Relaxed structures: CsNaTiO3

In CsNaTiO3, one Ti atom in 8 was replaced by V or Ga. All runs used one cell of 48 atoms, in which the atoms and the lattice relaxed.

V substituting for Ti in CsNaTiO3 (Cmcm), 1 in 8, spin-polarized, relaxed in HSE06:
{"group": "Fmm2", "cell": {"a": 11.195, "b": 12.014, "c": 22.742}, "sites": [["Cs", "4a", 0, 0, 0.2424], ["Cs", "4a", 0, 0, 0.7424], ["Cs", "8b", 0.25, 0.25, 0.2588], ["Cs", "8c", 0, 0.2497, 0.9905], ["Cs", "8d", 0.2494, 0, 0.0085], ["Na", "4a", 0, 0, 0.0894], ["Na", "4a", 0, 0, 0.5914], ["Na", "8b", 0.25, 0.25, 0.4106], ["Na", "8c", 0, 0.2487, 0.3398], ["Na", "8d", 0.2496, 0, 0.1612], ["O", "4a", 0, 0, 0.4736], ["O", "4a", 0, 0, 0.9758], ["O", "8b", 0.25, 0.25, 0.024], ["O", "8c", 0, 0.2499, 0.7253], ["O", "8d", 0.2498, 0, 0.2744], ["O", "16e", 0.1239, 0.1041, 0.375], ["O", "16e", 0.125, 0.1449, 0.6246], ["O", "16e", 0.1251, 0.1451, 0.1247], ["O", "16e", 0.1253, 0.105, 0.8753], ["Ti", "4a", 0, 0, 0.8992], ["Ti", "8b", 0.25, 0.25, 0.1005], ["Ti", "8c", 0, 0.2499, 0.1489], ["Ti", "8d", 0.249, 0, 0.351], ["V", "4a", 0, 0, 0.4002]]}

V substituting for Ti in CsNaTiO3 (Cmcm), 1 in 8, spin-polarized, relaxed in PBEsol:
{"group": "Fmm2", "cell": {"a": 11.173, "b": 11.952, "c": 22.322}, "sites": [["Cs", "4a", 0, 0, 0.2422], ["Cs", "4a", 0, 0, 0.7424], ["Cs", "8b", 0.25, 0.25, 0.2585], ["Cs", "8c", 0, 0.2499, 0.9905], ["Cs", "8d", 0.249, 0, 0.008], ["Na", "4a", 0, 0, 0.0883], ["Na", "4a", 0, 0, 0.5894], ["Na", "8b", 0.25, 0.25, 0.4116], ["Na", "8c", 0, 0.2491, 0.3385], ["Na", "8d", 0.2498, 0, 0.1621], ["O", "4a", 0, 0, 0.4762], ["O", "4a", 0, 0, 0.9781], ["O", "8b", 0.25, 0.25, 0.0218], ["O", "8c", 0, 0.2498, 0.7276], ["O", "8d", 0.2495, 0, 0.2723], ["O", "16e", 0.1233, 0.1052, 0.3754], ["O", "16e", 0.125, 0.1439, 0.6246], ["O", "16e", 0.1251, 0.1441, 0.1248], ["O", "16e", 0.1255, 0.106, 0.8754], ["Ti", "4a", 0, 0, 0.8995], ["Ti", "8b", 0.25, 0.25, 0.1003], ["Ti", "8c", 0, 0.25, 0.1491], ["Ti", "8d", 0.2485, 0, 0.3509], ["V", "4a", 0, 0, 0.4007]]}

V substituting for Ti in CsNaTiO3 (Cmcm), 1 in 8, spin-polarized, relaxed in r2SCAN:
{"group": "Fmm2", "cell": {"a": 11.238, "b": 12.009, "c": 22.404}, "sites": [["Cs", "4a", 0, 0, 0.2416], ["Cs", "4a", 0, 0, 0.7417], ["Cs", "8b", 0.25, 0.25, 0.2594], ["Cs", "8c", 0, 0.2498, 0.9899], ["Cs", "8d", 0.2493, 0, 0.009], ["Na", "4a", 0, 0, 0.0885], ["Na", "4a", 0, 0, 0.5898], ["Na", "8b", 0.25, 0.25, 0.4115], ["Na", "8c", 0, 0.2488, 0.3387], ["Na", "8d", 0.2497, 0, 0.1621], ["O", "4a", 0, 0, 0.4757], ["O", "4a", 0, 0, 0.9775], ["O", "8b", 0.25, 0.25, 0.0223], ["O", "8c", 0, 0.2498, 0.727], ["O", "8d", 0.2497, 0, 0.2727], ["O", "16e", 0.1238, 0.1049, 0.3752], ["O", "16e", 0.125, 0.1441, 0.6246], ["O", "16e", 0.1251, 0.1443, 0.1247], ["O", "16e", 0.1253, 0.1058, 0.8753], ["Ti", "4a", 0, 0, 0.8993], ["Ti", "8b", 0.25, 0.25, 0.1004], ["Ti", "8c", 0, 0.25, 0.149], ["Ti", "8d", 0.2488, 0, 0.351], ["V", "4a", 0, 0, 0.4006]]}

Ga substituting for Ti in CsNaTiO3 (Cmcm), 1 in 8, spin-polarized, relaxed in HSE06:
{"group": "Fmm2", "cell": {"a": 11.213, "b": 12.035, "c": 22.701}, "sites": [["Cs", "4a", 0, 0, 0.2413], ["Cs", "4a", 0, 0, 0.7426], ["Cs", "8b", 0.25, 0.25, 0.2591], ["Cs", "8c", 0, 0.248, 0.9899], ["Cs", "8d", 0.2487, 0, 0.5066], ["Ga", "4a", 0, 0, 0.3934], ["Na", "4a", 0, 0, 0.0887], ["Na", "4a", 0, 0, 0.5933], ["Na", "8b", 0.25, 0.25, 0.4105], ["Na", "8c", 0, 0.2478, 0.3402], ["Na", "8d", 0.2494, 0, 0.1612], ["O", "4a", 0, 0, 0.4803], ["O", "4a", 0, 0, 0.9765], ["O", "8b", 0.25, 0.25, 0.0238], ["O", "8c", 0, 0.2496, 0.2252], ["O", "8d", 0.2499, 0, 0.7743], ["O", "16e", 0.1243, 0.1047, 0.8753], ["O", "16e", 0.125, 0.1451, 0.1243], ["O", "16e", 0.1252, 0.1452, 0.6247], ["O", "16e", 0.1272, 0.1058, 0.3762], ["Ti", "4a", 0, 0, 0.8993], ["Ti", "8b", 0.25, 0.25, 0.1004], ["Ti", "8c", 0, 0.2497, 0.1487], ["Ti", "8d", 0.2496, 0, 0.8511]]}

Ga substituting for Ti in CsNaTiO3 (Cmcm), 1 in 8, spin-polarized, relaxed in PBEsol:
{"group": "Fmm2", "cell": {"a": 11.191, "b": 11.955, "c": 22.338}, "sites": [["Cs", "4a", 0, 0, 0.2434], ["Cs", "4a", 0, 0, 0.7407], ["Cs", "8b", 0.25, 0.25, 0.2579], ["Cs", "8c", 0, 0.248, 0.491], ["Cs", "8d", 0.2469, 0, 0.5065], ["Ga", "4a", 0, 0, 0.3992], ["Na", "4a", 0, 0, 0.0877], ["Na", "4a", 0, 0, 0.589], ["Na", "8b", 0.25, 0.25, 0.4124], ["Na", "8c", 0, 0.2472, 0.3382], ["Na", "8d", 0.2492, 0, 0.1615], ["O", "4a", 0, 0, 0.4828], ["O", "4a", 0, 0, 0.9779], ["O", "8b", 0.25, 0.25, 0.0221], ["O", "8c", 0, 0.2493, 0.2277], ["O", "8d", 0.2487, 0, 0.7717], ["O", "16e", 0.1243, 0.1061, 0.8749], ["O", "16e", 0.125, 0.144, 0.1248], ["O", "16e", 0.1252, 0.1444, 0.6253], ["O", "16e", 0.1274, 0.1059, 0.3755], ["Ti", "4a", 0, 0, 0.8992], ["Ti", "8b", 0.25, 0.25, 0.1005], ["Ti", "8c", 0, 0.2494, 0.1493], ["Ti", "8d", 0.2486, 0, 0.8503]]}

Ga substituting for Ti in CsNaTiO3 (Cmcm), 1 in 8, spin-polarized, relaxed in r2SCAN:
{"group": "Fmm2", "cell": {"a": 11.246, "b": 12.025, "c": 22.391}, "sites": [["Cs", "4a", 0, 0, 0.2408], ["Cs", "4a", 0, 0, 0.7417], ["Cs", "8b", 0.25, 0.25, 0.2595], ["Cs", "8c", 0, 0.2491, 0.9894], ["Cs", "8d", 0.2479, 0, 0.5073], ["Ga", "4a", 0, 0, 0.3942], ["Na", "4a", 0, 0, 0.088], ["Na", "4a", 0, 0, 0.5919], ["Na", "8b", 0.25, 0.25, 0.4115], ["Na", "8c", 0, 0.2479, 0.3391], ["Na", "8d", 0.2494, 0, 0.1619], ["O", "4a", 0, 0, 0.481], ["O", "4a", 0, 0, 0.9781], ["O", "8b", 0.25, 0.25, 0.0222], ["O", "8c", 0, 0.2497, 0.2269], ["O", "8d", 0.25, 0, 0.7727], ["O", "16e", 0.1244, 0.1055, 0.8753], ["O", "16e", 0.125, 0.1442, 0.1245], ["O", "16e", 0.1251, 0.1443, 0.6247], ["O", "16e", 0.1268, 0.1064, 0.3763], ["Ti", "4a", 0, 0, 0.8994], ["Ti", "8b", 0.25, 0.25, 0.1004], ["Ti", "8c", 0, 0.2497, 0.1489], ["Ti", "8d", 0.2498, 0, 0.8511]]}
